Relaxed structures: GaAl2P3

Films of GaAl2P3 with (11-20) faces were cut to different thicknesses. Each has the bulk's composition, and bare surfaces. Indices refer to the conventional cell of the ordered crystal (P3m1). On the cubic axes of the simpler crystal in which Al and Ga aren't told apart, (11-20) is of the type {110}. The in-plane lattice was held at the bulk's, and all atoms relaxed.

The (11-20) surface of GaAl2P3 (P3m1), 3.8 Å film, relaxed in LDA:
12
Lattice="9.3883 0 0 0 6.6395 0 0 0 14.9172" pbc="T T F"
P 4.04 0.953 6.301
P 7.161 3.128 6.33
P 0.918 5.334 6.31
Ga 6.131 1.264 7.197
Al 9.26 3.493 7.235
Al 3.002 5.746 7.225
Al 9.26 0.173 7.682
Al 3.002 2.427 7.692
Ga 6.131 4.583 7.72
P 0.918 2.015 8.607
P 4.04 4.273 8.616
P 7.161 6.447 8.587

The (11-20) surface of GaAl2P3 (P3m1), 5.8 Å film, relaxed in LDA:
18
Lattice="9.3883 0 0 0 6.6395 0 0 0 16.8344" pbc="T T F"
P 3.914 1.115 6.31
P 7.023 3.326 6.307
P 0.78 5.539 6.312
Ga 6.14 1.274 6.858
Al 9.268 3.485 6.851
Al 3.016 5.697 6.86
Al 3.264 2.02 8.417
P 0.888 2.056 8.417
Ga 6.396 4.249 8.417
P 4.029 4.266 8.417
Al 0.137 6.443 8.417
P 7.153 6.488 8.417
Ga 6.14 1.274 9.977
Al 9.268 3.485 9.984
Al 3.016 5.697 9.974
P 3.914 1.115 10.524
P 7.023 3.326 10.528
P 0.78 5.539 10.522

The (11-20) surface of GaAl2P3 (P3m1), 7.7 Å film, relaxed in LDA:
24
Lattice="9.3883 0 0 0 6.6395 0 0 0 18.7516" pbc="T T F"
P 3.919 1.115 6.291
P 7.014 3.33 6.313
P 0.782 5.536 6.29
Ga 6.11 1.316 6.957
Al 9.228 3.537 6.963
Al 2.982 5.749 6.963
Al 3.216 2.096 8.297
Ga 6.335 4.323 8.326
Al 0.085 6.521 8.292
P 0.857 2.104 8.471
P 3.99 4.317 8.475
P 7.12 6.533 8.458
P 3.99 0.997 10.277
P 7.12 3.213 10.293
P 0.857 5.424 10.281
Ga 6.335 1.003 10.426
Al 0.085 3.201 10.46
Al 3.216 5.416 10.454
Al 9.228 0.217 11.789
Al 2.982 2.429 11.789
Ga 6.11 4.635 11.794
P 7.014 0.01 12.439
P 0.782 2.216 12.461
P 3.919 4.434 12.46

The (11-20) surface of GaAl2P3 (P3m1), 9.6 Å film, relaxed in LDA:
30
Lattice="9.3883 0 0 0 6.6395 0 0 0 20.6688" pbc="T T F"
P 3.897 1.147 6.31
P 6.993 3.359 6.325
P 0.755 5.57 6.312
Ga 6.093 1.339 6.943
Al 9.212 3.557 6.933
Al 2.965 5.772 6.936
Al 3.212 2.108 8.341
Al 0.072 6.531 8.34
P 0.855 2.11 8.415
P 3.989 4.325 8.421
Ga 6.333 4.33 8.366
P 7.109 6.541 8.429
P 3.954 1.048 10.334
Ga 6.308 1.033 10.334
Al 0.065 3.234 10.334
P 7.089 3.256 10.334
Al 3.189 5.45 10.334
P 0.82 5.474 10.334
P 3.989 4.325 12.248
P 7.109 6.541 12.24
P 0.855 2.11 12.254
Al 3.212 2.108 12.328
Ga 6.333 4.33 12.303
Al 0.072 6.531 12.329
Ga 6.093 1.339 13.726
Al 9.212 3.557 13.736
Al 2.965 5.772 13.732
P 6.993 3.359 14.344
P 3.897 1.147 14.359
P 0.755 5.57 14.357
